Relaxed structures: Ga6Al9AsP11Sb3

A second As atom was put on P sites at different distances from the first, in As-doped Ga2Al3P4Sb. All runs used one cell of 30 atoms, in which the atoms and the lattice relaxed.

Ga6Al9AsP11Sb3 (C2), relaxed in HSE06 (our DFT code):
{"group": "C2", "cell": {"a": 5.62, "b": 28.087, "c": 8.886, "beta": 108.43}, "sites": [["Al", "2a", 0, 0.2708, 0], ["Al", "2a", 0, 0.6758, 0], ["Al", "2a", 0, 0.8667, 0], ["Al", "4c", 0.1668, 0.1759, 0.3336], ["Al", "4c", 0.168, 0.771, 0.3334], ["Al", "4c", 0.1706, 0.3654, 0.3292], ["As", "2b", 0, 0.4141, 0.5], ["Ga", "2a", 0, 0.0582, 0], ["Ga", "2a", 0, 0.4622, 0], ["Ga", "4c", 0.1593, 0.9634, 0.3296], ["Ga", "4c", 0.1651, 0.5579, 0.3334], ["P", "2b", 0, 0.0108, 0.5], ["P", "2b", 0, 0.2234, 0.5], ["P", "2b", 0, 0.8181, 0.5], ["P", "4c", 0.1662, 0.7234, 0.8329], ["P", "4c", 0.1674, 0.9143, 0.8351], ["P", "4c", 0.1674, 0.3185, 0.8347], ["P", "4c", 0.1676, 0.5105, 0.8347], ["Sb", "2b", 0, 0.6166, 0.5], ["Sb", "4c", 0.1668, 0.1165, 0.8328]]}

Ga6Al9AsP11Sb3 (C2), relaxed in PBEsol (our DFT code):
{"group": "C2", "cell": {"a": 5.606, "b": 28.007, "c": 8.864, "beta": 108.43}, "sites": [["Al", "2a", 0, 0.0625, 0], ["Al", "2a", 0, 0.4663, 0], ["Al", "2a", 0, 0.6576, 0], ["Al", "4c", 0.1583, 0.9677, 0.329], ["Al", "4c", 0.1653, 0.5622, 0.3334], ["Al", "4c", 0.1668, 0.1576, 0.3336], ["As", "2b", 0, 0.4189, 0.5], ["Ga", "2a", 0, 0.2755, 0], ["Ga", "2a", 0, 0.871, 0], ["Ga", "4c", 0.1683, 0.7758, 0.3334], ["Ga", "4c", 0.1704, 0.3697, 0.3296], ["P", "2b", 0, 0.0151, 0.5], ["P", "2b", 0, 0.61, 0.5], ["P", "2b", 0, 0.8226, 0.5], ["P", "4c", 0.1668, 0.11, 0.8329], ["P", "4c", 0.1671, 0.323, 0.8347], ["P", "4c", 0.1673, 0.5147, 0.8349], ["P", "4c", 0.1677, 0.9187, 0.8351], ["Sb", "2b", 0, 0.2172, 0.5], ["Sb", "4c", 0.166, 0.7173, 0.8327]]}

Ga6Al9AsP11Sb3 (C2), relaxed in r2SCAN (our DFT code):
{"group": "C2", "cell": {"a": 5.618, "b": 28.078, "c": 8.882, "beta": 108.44}, "sites": [["Al", "2a", 0, 0.2709, 0], ["Al", "2a", 0, 0.6757, 0], ["Al", "2a", 0, 0.8669, 0], ["Al", "4c", 0.1668, 0.1757, 0.3336], ["Al", "4c", 0.1679, 0.7711, 0.3334], ["Al", "4c", 0.1705, 0.3656, 0.3293], ["As", "2b", 0, 0.4143, 0.5], ["Ga", "2a", 0, 0.0579, 0], ["Ga", "2a", 0, 0.4623, 0], ["Ga", "4c", 0.1593, 0.9635, 0.3297], ["Ga", "4c", 0.1652, 0.5576, 0.3334], ["P", "2b", 0, 0.0107, 0.5], ["P", "2b", 0, 0.2233, 0.5], ["P", "2b", 0, 0.8183, 0.5], ["P", "4c", 0.1662, 0.7234, 0.833], ["P", "4c", 0.1674, 0.3186, 0.8347], ["P", "4c", 0.1674, 0.9145, 0.8351], ["P", "4c", 0.1676, 0.5104, 0.8347], ["Sb", "2b", 0, 0.6162, 0.5], ["Sb", "4c", 0.1667, 0.1162, 0.8328]]}

Ga6Al9AsP11Sb3 (C2), relaxed in N12 (VASP):
{"group": "C2", "cell": {"a": 5.56, "b": 27.784, "c": 8.791, "beta": 108.44}, "sites": [["Al", "2b", 0, 0.1336, 0.5], ["Al", "2b", 0, 0.3233, 0.5], ["Al", "2b", 0, 0.7291, 0.5], ["Al", "4c", 0.1576, 0.6351, 0.8286], ["Al", "4c", 0.1653, 0.2288, 0.8333], ["Al", "4c", 0.1669, 0.8233, 0.8336], ["As", "2a", 0, 0.0866, 0], ["Ga", "2b", 0, 0.5381, 0.5], ["Ga", "2b", 0, 0.9419, 0.5], ["Ga", "4c", 0.1684, 0.4423, 0.8334], ["Ga", "4c", 0.1705, 0.037, 0.8294], ["P", "2a", 0, 0.2762, 0], ["P", "2a", 0, 0.4894, 0], ["P", "2a", 0, 0.6821, 0], ["P", "4c", 0.1667, 0.7762, 0.3329], ["P", "4c", 0.167, 0.9898, 0.3348], ["P", "4c", 0.1672, 0.1817, 0.3349], ["P", "4c", 0.1677, 0.5863, 0.3353], ["Sb", "2a", 0, 0.8829, 0], ["Sb", "4c", 0.1658, 0.383, 0.3327]]}

Ga6Al9As2P10Sb3 (C2), close pair, relaxed in HSE06 (our DFT code):
{"group": "C2", "cell": {"a": 5.633, "b": 28.164, "c": 8.907, "beta": 108.43}, "sites": [["Al", "2b", 0, 0.3418, 0.5], ["Al", "2b", 0, 0.5335, 0.5], ["Al", "2b", 0, 0.9374, 0.5], ["Al", "4c", 0.163, 0.0334, 0.8251], ["Al", "4c", 0.1683, 0.8421, 0.8335], ["Al", "4c", 0.1717, 0.4364, 0.8295], ["As", "2a", 0, 0.0816, 0], ["As", "2a", 0, 0.4848, 0], ["Ga", "2b", 0, 0.1295, 0.5], ["Ga", "2b", 0, 0.7249, 0.5], ["Ga", "4c", 0.1582, 0.6305, 0.8298], ["Ga", "4c", 0.1653, 0.2246, 0.8336], ["P", "2a", 0, 0.6778, 0], ["P", "2a", 0, 0.8891, 0], ["P", "4c", 0.1668, 0.3895, 0.3344], ["P", "4c", 0.1676, 0.1774, 0.3343], ["P", "4c", 0.1681, 0.5815, 0.3365], ["P", "4c", 0.1684, 0.9851, 0.3366], ["Sb", "2a", 0, 0.283, 0], ["Sb", "4c", 0.1662, 0.783, 0.3324]]}

Ga6Al9As2P10Sb3 (C2), close pair, relaxed in PBEsol (our DFT code):
{"group": "C2", "cell": {"a": 5.618, "b": 28.092, "c": 8.883, "beta": 108.43}, "sites": [["Al", "2b", 0, 0.1329, 0.5], ["Al", "2b", 0, 0.325, 0.5], ["Al", "2b", 0, 0.7292, 0.5], ["Al", "4c", 0.1576, 0.2302, 0.8294], ["Al", "4c", 0.1619, 0.6331, 0.8249], ["Al", "4c", 0.1651, 0.8246, 0.8336], ["As", "2a", 0, 0.0847, 0], ["As", "2a", 0, 0.6818, 0], ["Ga", "2b", 0, 0.537, 0.5], ["Ga", "2b", 0, 0.9421, 0.5], ["Ga", "4c", 0.1684, 0.4425, 0.8337], ["Ga", "4c", 0.1717, 0.036, 0.8297], ["P", "2a", 0, 0.2776, 0], ["P", "2a", 0, 0.489, 0], ["P", "4c", 0.1666, 0.9894, 0.3343], ["P", "4c", 0.1676, 0.7772, 0.3344], ["P", "4c", 0.1682, 0.1814, 0.3367], ["P", "4c", 0.1684, 0.5847, 0.3365], ["Sb", "2a", 0, 0.8841, 0], ["Sb", "4c", 0.1661, 0.3841, 0.3322]]}

Ga6Al9As2P10Sb3 (C2), close pair, relaxed in r2SCAN (our DFT code):
{"group": "C2", "cell": {"a": 5.63, "b": 28.155, "c": 8.902, "beta": 108.43}, "sites": [["Al", "2b", 0, 0.3417, 0.5], ["Al", "2b", 0, 0.5337, 0.5], ["Al", "2b", 0, 0.9374, 0.5], ["Al", "4c", 0.1631, 0.0336, 0.8254], ["Al", "4c", 0.1682, 0.842, 0.8335], ["Al", "4c", 0.1715, 0.4365, 0.8296], ["As", "2a", 0, 0.0818, 0], ["As", "2a", 0, 0.4849, 0], ["Ga", "2b", 0, 0.1296, 0.5], ["Ga", "2b", 0, 0.7247, 0.5], ["Ga", "4c", 0.1583, 0.6306, 0.8298], ["Ga", "4c", 0.1653, 0.2243, 0.8336], ["P", "2a", 0, 0.6777, 0], ["P", "2a", 0, 0.8891, 0], ["P", "4c", 0.1668, 0.3895, 0.3343], ["P", "4c", 0.1676, 0.1773, 0.3343], ["P", "4c", 0.1681, 0.5818, 0.3364], ["P", "4c", 0.1683, 0.9853, 0.3365], ["Sb", "2a", 0, 0.2827, 0], ["Sb", "4c", 0.1662, 0.7826, 0.3324]]}

Ga6Al9As2P10Sb3 (C2), close pair, relaxed in N12 (VASP):
{"group": "C2", "cell": {"a": 5.574, "b": 27.876, "c": 8.813, "beta": 108.43}, "sites": [["Al", "2a", 0, 0.0625, 0], ["Al", "2a", 0, 0.4668, 0], ["Al", "2a", 0, 0.6574, 0], ["Al", "4c", 0.1569, 0.5636, 0.3291], ["Al", "4c", 0.1615, 0.967, 0.3241], ["Al", "4c", 0.1651, 0.157, 0.3335], ["As", "2b", 0, 0.0154, 0.5], ["As", "2b", 0, 0.419, 0.5], ["Ga", "2a", 0, 0.2752, 0], ["Ga", "2a", 0, 0.8708, 0], ["Ga", "4c", 0.1684, 0.7756, 0.3337], ["Ga", "4c", 0.1717, 0.3699, 0.3296], ["P", "2b", 0, 0.6106, 0.5], ["P", "2b", 0, 0.8225, 0.5], ["P", "4c", 0.1667, 0.3229, 0.8343], ["P", "4c", 0.1675, 0.1101, 0.8345], ["P", "4c", 0.1682, 0.515, 0.837], ["P", "4c", 0.1686, 0.919, 0.8367], ["Sb", "2b", 0, 0.2165, 0.5], ["Sb", "4c", 0.1661, 0.7165, 0.8323]]}

Ga6Al9As2P10Sb3 (C2), middle pair, relaxed in HSE06 (our DFT code):
{"group": "C2", "cell": {"a": 5.634, "b": 28.16, "c": 8.907, "beta": 108.43}, "sites": [["Al", "2a", 0, 0.271, 0], ["Al", "2a", 0, 0.6759, 0], ["Al", "2a", 0, 0.8673, 0], ["Al", "4c", 0.1612, 0.7723, 0.3298], ["Al", "4c", 0.1696, 0.3658, 0.3293], ["Al", "4c", 0.1715, 0.1744, 0.3286], ["As", "2b", 0, 0.2229, 0.5], ["As", "2b", 0, 0.4143, 0.5], ["Ga", "2a", 0, 0.0576, 0], ["Ga", "2a", 0, 0.4622, 0], ["Ga", "4c", 0.1596, 0.9634, 0.3298], ["Ga", "4c", 0.1669, 0.5575, 0.3336], ["P", "2b", 0, 0.0105, 0.5], ["P", "2b", 0, 0.819, 0.5], ["P", "4c", 0.167, 0.7236, 0.835], ["P", "4c", 0.1671, 0.5103, 0.8342], ["P", "4c", 0.1674, 0.9145, 0.8348], ["P", "4c", 0.1679, 0.3191, 0.8359], ["Sb", "2b", 0, 0.6156, 0.5], ["Sb", "4c", 0.1681, 0.116, 0.8345]]}

Ga6Al9As2P10Sb3 (C2), middle pair, relaxed in PBEsol (our DFT code):
{"group": "C2", "cell": {"a": 5.619, "b": 28.088, "c": 8.883, "beta": 108.44}, "sites": [["Al", "2b", 0, 0.1323, 0.5], ["Al", "2b", 0, 0.3242, 0.5], ["Al", "2b", 0, 0.7289, 0.5], ["Al", "4c", 0.1569, 0.8257, 0.8285], ["Al", "4c", 0.1594, 0.634, 0.8291], ["Al", "4c", 0.1685, 0.2276, 0.8298], ["As", "2a", 0, 0.0854, 0], ["As", "2a", 0, 0.2771, 0], ["Ga", "2b", 0, 0.5377, 0.5], ["Ga", "2b", 0, 0.9428, 0.5], ["Ga", "4c", 0.1668, 0.4429, 0.8336], ["Ga", "4c", 0.1703, 0.0365, 0.8298], ["P", "2a", 0, 0.4896, 0], ["P", "2a", 0, 0.6809, 0], ["P", "4c", 0.1671, 0.9898, 0.3342], ["P", "4c", 0.1673, 0.5851, 0.3348], ["P", "4c", 0.168, 0.1807, 0.3361], ["P", "4c", 0.1681, 0.7764, 0.335], ["Sb", "2a", 0, 0.8848, 0], ["Sb", "4c", 0.1663, 0.3844, 0.3346]]}

Ga6Al9As2P10Sb3 (C2), middle pair, relaxed in r2SCAN (our DFT code):
{"group": "C2", "cell": {"a": 5.631, "b": 28.151, "c": 8.903, "beta": 108.43}, "sites": [["Al", "2b", 0, 0.3424, 0.5], ["Al", "2b", 0, 0.5342, 0.5], ["Al", "2b", 0, 0.9378, 0.5], ["Al", "4c", 0.1613, 0.439, 0.8299], ["Al", "4c", 0.1695, 0.0327, 0.8294], ["Al", "4c", 0.1713, 0.841, 0.8288], ["As", "2a", 0, 0.0812, 0], ["As", "2a", 0, 0.8896, 0], ["Ga", "2b", 0, 0.129, 0.5], ["Ga", "2b", 0, 0.724, 0.5], ["Ga", "4c", 0.1596, 0.6302, 0.8299], ["Ga", "4c", 0.1668, 0.224, 0.8336], ["P", "2a", 0, 0.4858, 0], ["P", "2a", 0, 0.6771, 0], ["P", "4c", 0.167, 0.3902, 0.335], ["P", "4c", 0.1671, 0.1769, 0.3342], ["P", "4c", 0.1674, 0.5814, 0.3347], ["P", "4c", 0.1679, 0.9859, 0.3358], ["Sb", "2a", 0, 0.282, 0], ["Sb", "4c", 0.168, 0.7824, 0.3344]]}

Ga6Al9As2P10Sb3 (C2), middle pair, relaxed in N12 (VASP):
{"group": "C2", "cell": {"a": 5.575, "b": 27.872, "c": 8.813, "beta": 108.43}, "sites": [["Al", "2b", 0, 0.3434, 0.5], ["Al", "2b", 0, 0.5337, 0.5], ["Al", "2b", 0, 0.9379, 0.5], ["Al", "4c", 0.1607, 0.4393, 0.8294], ["Al", "4c", 0.17, 0.032, 0.8287], ["Al", "4c", 0.1721, 0.8418, 0.828], ["As", "2a", 0, 0.0803, 0], ["As", "2a", 0, 0.89, 0], ["Ga", "2b", 0, 0.1285, 0.5], ["Ga", "2b", 0, 0.7241, 0.5], ["Ga", "4c", 0.1593, 0.6296, 0.8297], ["Ga", "4c", 0.1669, 0.224, 0.8337], ["P", "2a", 0, 0.4855, 0], ["P", "2a", 0, 0.6769, 0], ["P", "4c", 0.1669, 0.3908, 0.3352], ["P", "4c", 0.1671, 0.1767, 0.3342], ["P", "4c", 0.1675, 0.5806, 0.335], ["P", "4c", 0.1681, 0.9857, 0.3362], ["Sb", "2a", 0, 0.2827, 0], ["Sb", "4c", 0.1683, 0.7831, 0.3346]]}

Ga6Al9As2P10Sb3 (P1), far pair, relaxed in HSE06 (our DFT code):
30
Lattice="3.9841 3.9834 0 7.9681 -3.9834 0.0001 -1.9921 -1.9916 -14.0789" pbc="T T T"
Al 5.977 -2.049 -13.862
Al 1.99 -1.932 -13.861
Al 1.993 1.99 -13.819
P 5.991 -3.998 -12.477
P 1.98 0.014 -12.477
As 5.972 0.002 -12.493
Al 4.026 -3.984 -11.112
Al 0.005 0.005 -11.133
Al 3.936 -0.004 -11.104
P -0.007 -1.985 -9.798
P 3.992 -2 -9.78
P 7.966 -1.99 -9.787
Al 1.989 -2.045 -8.472
Al 9.959 -1.943 -8.465
Al 5.98 -1.987 -8.435
P 5.965 -3.969 -7.101
As 1.994 -0.003 -7.106
P 5.986 -0.011 -7.101
Ga 7.966 0 -5.758
Ga 7.924 -3.983 -5.722
Ga 4.03 0 -5.723
P 3.993 -1.999 -4.408
P 7.955 -1.983 -4.404
P 3.988 1.99 -4.393
Ga 5.968 -1.997 -3.065
Ga 1.986 1.985 -3.08
Ga 5.99 2.003 -3.073
Sb 1.98 0.008 -1.425
Sb 5.975 0.004 -1.439
Sb 9.974 -0.012 -1.427

Ga6Al9As2P10Sb3 (P1), far pair, relaxed in PBEsol (our DFT code):
30
Lattice="3.9731 3.973 0 7.9461 -3.973 0.0001 -1.9866 -1.9865 -14.0428" pbc="T T T"
Al 5.961 -2.046 -13.83
Al 1.984 -1.925 -13.829
Al 1.988 1.985 -13.784
As 5.955 0.002 -12.463
P 5.975 -3.988 -12.444
P 1.975 0.014 -12.444
Al 4.015 -3.974 -11.081
Al 0.005 0.005 -11.101
Al 3.925 -0.004 -11.072
P -0.007 -1.979 -9.768
P 7.943 -1.985 -9.757
P 3.982 -1.995 -9.749
Al 1.984 -2.041 -8.444
Al 5.963 -1.982 -8.405
Al 9.932 -1.936 -8.437
P 5.948 -3.959 -7.071
As 1.988 -0.003 -7.079
P 5.97 -0.011 -7.072
Ga 7.901 -3.973 -5.704
Ga 4.021 0 -5.705
Ga 7.944 0.001 -5.741
P 3.982 -1.994 -4.4
P 7.933 -1.977 -4.396
P 3.977 1.985 -4.385
Ga 5.951 -1.992 -3.068
Ga 1.98 1.98 -3.085
Ga 5.974 1.998 -3.078
Sb 1.973 0.008 -1.433
Sb 5.958 0.005 -1.449
Sb 9.948 -0.013 -1.435

Ga6Al9As2P10Sb3 (P1), far pair, relaxed in r2SCAN (our DFT code):
30
Lattice="3.982 3.9814 0 7.964 -3.9814 0.0001 -1.9911 -1.9907 -14.0743" pbc="T T T"
Al 5.974 -2.046 -13.86
Al 1.989 -1.933 -13.859
Al 1.992 1.989 -13.818
P 5.987 -3.995 -12.474
P 1.98 0.013 -12.474
As 5.969 0.001 -12.489
Al 4.022 -3.983 -11.107
Al 0.005 0.005 -11.128
Al 3.936 -0.003 -11.1
P -0.007 -1.984 -9.79
P 3.99 -1.999 -9.774
P 7.962 -1.989 -9.78
Al 1.988 -2.043 -8.463
Al 9.954 -1.943 -8.456
Al 5.976 -1.987 -8.426
P 5.962 -3.968 -7.091
As 1.992 -0.003 -7.097
P 5.983 -0.011 -7.092
Ga 7.962 0 -5.753
Ga 7.92 -3.981 -5.718
Ga 4.028 -0.001 -5.719
P 3.991 -1.997 -4.408
P 7.951 -1.982 -4.404
P 3.985 1.989 -4.394
Ga 5.965 -1.995 -3.07
Ga 1.985 1.984 -3.085
Ga 5.986 2.001 -3.079
Sb 1.98 0.008 -1.433
Sb 5.971 0.004 -1.447
Sb 9.968 -0.012 -1.435

Ga6Al9As2P10Sb3 (P1), far pair, relaxed in N12 (VASP):
30
Lattice="3.9421 3.9418 0 7.8837 -3.9413 -0.0001 -1.9709 -1.971 -13.9345" pbc="T T T"
Al 5.913 -2.035 -13.699
Al 1.966 -1.905 -13.699
Al 1.97 1.968 -13.653
As 5.908 0.002 -12.354
P 5.927 -3.959 -12.336
P 1.957 0.015 -12.334
Al 3.986 -3.944 -10.989
Al 7.887 -3.936 -11.015
Al 3.89 -0.004 -10.982
P -0.008 -1.963 -9.701
P 3.952 -1.98 -9.681
P 7.88 -1.971 -9.688
Al 1.968 -2.03 -8.399
Al 5.917 -1.966 -8.356
Al 9.854 -1.916 -8.391
As 1.974 -0.003 -7.052
P 5.902 -3.926 -7.043
P 5.926 -0.012 -7.043
Ga 7.84 -3.941 -5.675
Ga 3.992 0 -5.677
Ga 7.885 0.002 -5.71
P 3.954 -1.977 -4.37
P 7.871 -1.961 -4.367
P 3.948 1.969 -4.357
Ga 1.966 1.964 -3.057
Ga 5.907 -1.975 -3.037
Ga 5.929 1.983 -3.048
Sb 1.956 0.009 -1.398
Sb 5.91 0.006 -1.412
Sb 9.868 -0.014 -1.4
